Mg2Cd2SeTe3 (Pmmm)

This crystal was built from Pb2Sn2SeTe3 (Pmmm; itself made from PbSnTe2 by substitution) by replacing Sn by Cd, then replacing Pb by Mg.

We optimised the atoms and lattice with plane-wave r2SCAN in our DFT code, keeping the symmetry. For comparison we relaxed it with PBEsol (VASP) and the machine-learned potential PET-OMat-S.

Computing times, on virtual CPUs of a shared Intel Xeon (Granite Rapids) server
Method | k-points | One run
r2SCAN (our DFT code) | 8×6×4 | 3 min on 2 CPUs
r2SCAN (VASP) | 8×6×4 | not given
PBEsol (VASP) | 8×6×4 | not given
PET-OMat-S | n/a | under 1 s on 1 CPU
One run is the wall time to compute the 8-atom cell from scratch, at fixed geometry with those k-points, plus any analysis of its bands, orbitals and charges, which differs between methods.

The density of states is a broadened average over interpolated bands, and can be 20% or more from the value at the Fermi level itself. In a related crystal, the density of states at E_F still moved on a denser k-mesh.

Method | Formation energy (eV/atom) | Volume per atom (Å³) | Bulk modulus (GPa) | Density of states at E_F (states/eV per atom)
r2SCAN | −0.756 | 26.05 | n/a | 0.14
PBEsol | −0.600 | 25.33 | n/a | 0.19
PET-OMat-S | −0.599 | 26.60 | 49 | n/a

It has no band gap in r2SCAN, and the states at the Fermi level are mainly Te p.

At 0 K, PET-OMat-S finds a vibration that is very soft or unstable.

The crystal is orthorhombic (Pmmm). Its primitive cell in POSCAR format:
Mg2Cd2SeTe3
1.0
4.1618 0 0
0 5.9554 0
0 0 8.4093
Se Cd Te Mg
1 2 3 2
Direct
0.5 0 0.5
0.5 0.5 0.5
0.5 0.5 0
0 0.5 0.7453
0 0.5 0.2547
0.5 0 0
0 0 0.7283
0 0 0.2717